Relaxed structures: Ti2Ni2SiGe

Hydrostatic pressure was applied to Ti2Ni2SiGe. The atoms and the lattice relaxed at each pressure.

Ti2Ni2SiGe (P21/m), relaxed in r2SCAN:
{"group": "P2_1/m", "cell": {"a": 6.18, "b": 3.678, "c": 7.039, "beta": 90.52}, "sites": [["Ge", "2e", 0.2396, 0.75, 0.3766], ["Ni", "2e", 0.1425, 0.25, 0.5675], ["Ni", "2e", 0.3636, 0.75, 0.0541], ["Si", "2e", 0.2648, 0.25, 0.8815], ["Ti", "2e", 0.0204, 0.25, 0.1803], ["Ti", "2e", 0.4737, 0.75, 0.6873]]}

Ti2Ni2SiGe (P21/m), relaxed in PBEsol:
{"group": "P2_1/m", "cell": {"a": 6.137, "b": 3.662, "c": 7.019, "beta": 90.51}, "sites": [["Ge", "2e", 0.24, 0.75, 0.3759], ["Ni", "2e", 0.1431, 0.25, 0.5664], ["Ni", "2e", 0.3626, 0.75, 0.054], ["Si", "2e", 0.2643, 0.25, 0.8805], ["Ti", "2e", 0.0216, 0.25, 0.1802], ["Ti", "2e", 0.4732, 0.75, 0.6866]]}

Ti2Ni2SiGe (P21/m), relaxed in HSE06:
{"group": "P2_1/m", "cell": {"a": 6.172, "b": 3.663, "c": 7.027, "beta": 90.5}, "sites": [["Ge", "2e", 0.2403, 0.75, 0.3758], ["Ni", "2e", 0.1426, 0.25, 0.5674], ["Ni", "2e", 0.3638, 0.75, 0.0541], ["Si", "2e", 0.2641, 0.25, 0.8811], ["Ti", "2e", 0.0203, 0.25, 0.1805], ["Ti", "2e", 0.4735, 0.75, 0.6876]]}

Ti2Ni2SiGe (P21/m), at 4 GPa, relaxed in r2SCAN:
{"group": "P2_1/m", "cell": {"a": 6.131, "b": 3.652, "c": 6.995, "beta": 90.52}, "sites": [["Ge", "2e", 0.2397, 0.75, 0.3763], ["Ni", "2e", 0.1428, 0.25, 0.5672], ["Ni", "2e", 0.3631, 0.75, 0.0543], ["Si", "2e", 0.2647, 0.25, 0.8811], ["Ti", "2e", 0.0208, 0.25, 0.1801], ["Ti", "2e", 0.4736, 0.75, 0.6869]]}

Ti2Ni2SiGe (P21/m), at 4 GPa, relaxed in PBEsol:
{"group": "P2_1/m", "cell": {"a": 6.089, "b": 3.635, "c": 6.976, "beta": 90.5}, "sites": [["Ge", "2e", 0.2402, 0.75, 0.3756], ["Ni", "2e", 0.1434, 0.25, 0.5662], ["Ni", "2e", 0.3622, 0.75, 0.0541], ["Si", "2e", 0.264, 0.25, 0.8802], ["Ti", "2e", 0.0221, 0.25, 0.18], ["Ti", "2e", 0.4729, 0.75, 0.6862]]}

Ti2Ni2SiGe (P21/m), at 4 GPa, relaxed in HSE06:
{"group": "P2_1/m", "cell": {"a": 6.124, "b": 3.637, "c": 6.984, "beta": 90.51}, "sites": [["Ge", "2e", 0.2404, 0.75, 0.3756], ["Ni", "2e", 0.1428, 0.25, 0.5671], ["Ni", "2e", 0.3634, 0.75, 0.0542], ["Si", "2e", 0.264, 0.25, 0.8808], ["Ti", "2e", 0.0207, 0.25, 0.1802], ["Ti", "2e", 0.4733, 0.75, 0.6872]]}

Ti2Ni2SiGe (P21/m), at 8 GPa, relaxed in r2SCAN:
{"group": "P2_1/m", "cell": {"a": 6.086, "b": 3.627, "c": 6.955, "beta": 90.51}, "sites": [["Ge", "2e", 0.2398, 0.75, 0.376], ["Ni", "2e", 0.1431, 0.25, 0.567], ["Ni", "2e", 0.3628, 0.75, 0.0544], ["Si", "2e", 0.2645, 0.25, 0.8808], ["Ti", "2e", 0.0212, 0.25, 0.1798], ["Ti", "2e", 0.4734, 0.75, 0.6866]]}

Ti2Ni2SiGe (P21/m), at 8 GPa, relaxed in PBEsol:
{"group": "P2_1/m", "cell": {"a": 6.045, "b": 3.612, "c": 6.937, "beta": 90.5}, "sites": [["Ge", "2e", 0.2404, 0.75, 0.3754], ["Ni", "2e", 0.1435, 0.25, 0.566], ["Ni", "2e", 0.3619, 0.75, 0.0542], ["Si", "2e", 0.2638, 0.25, 0.8799], ["Ti", "2e", 0.0225, 0.25, 0.1798], ["Ti", "2e", 0.4727, 0.75, 0.686]]}

Ti2Ni2SiGe (P21/m), at 8 GPa, relaxed in HSE06:
{"group": "P2_1/m", "cell": {"a": 6.081, "b": 3.614, "c": 6.944, "beta": 90.5}, "sites": [["Ge", "2e", 0.2405, 0.75, 0.3754], ["Ni", "2e", 0.143, 0.25, 0.5669], ["Ni", "2e", 0.363, 0.75, 0.0543], ["Si", "2e", 0.2639, 0.25, 0.8805], ["Ti", "2e", 0.0211, 0.25, 0.18], ["Ti", "2e", 0.4731, 0.75, 0.6868]]}

Ti2Ni2SiGe (P21/m), at 12 GPa, relaxed in r2SCAN:
{"group": "P2_1/m", "cell": {"a": 6.045, "b": 3.605, "c": 6.918, "beta": 90.51}, "sites": [["Ge", "2e", 0.2399, 0.75, 0.3758], ["Ni", "2e", 0.1433, 0.25, 0.5668], ["Ni", "2e", 0.3624, 0.75, 0.0545], ["Si", "2e", 0.2643, 0.25, 0.8805], ["Ti", "2e", 0.0216, 0.25, 0.1797], ["Ti", "2e", 0.4732, 0.75, 0.6863]]}

Ti2Ni2SiGe (P21/m), at 12 GPa, relaxed in PBEsol:
{"group": "P2_1/m", "cell": {"a": 6.004, "b": 3.59, "c": 6.902, "beta": 90.51}, "sites": [["Ge", "2e", 0.2406, 0.75, 0.3752], ["Ni", "2e", 0.1437, 0.25, 0.5659], ["Ni", "2e", 0.3616, 0.75, 0.0543], ["Si", "2e", 0.2635, 0.25, 0.8796], ["Ti", "2e", 0.0229, 0.25, 0.1797], ["Ti", "2e", 0.4724, 0.75, 0.6858]]}

Ti2Ni2SiGe (P21/m), at 12 GPa, relaxed in HSE06:
{"group": "P2_1/m", "cell": {"a": 6.041, "b": 3.592, "c": 6.908, "beta": 90.5}, "sites": [["Ge", "2e", 0.2406, 0.75, 0.3752], ["Ni", "2e", 0.1431, 0.25, 0.5667], ["Ni", "2e", 0.3628, 0.75, 0.0543], ["Si", "2e", 0.2638, 0.25, 0.8802], ["Ti", "2e", 0.0215, 0.25, 0.1798], ["Ti", "2e", 0.4729, 0.75, 0.6865]]}
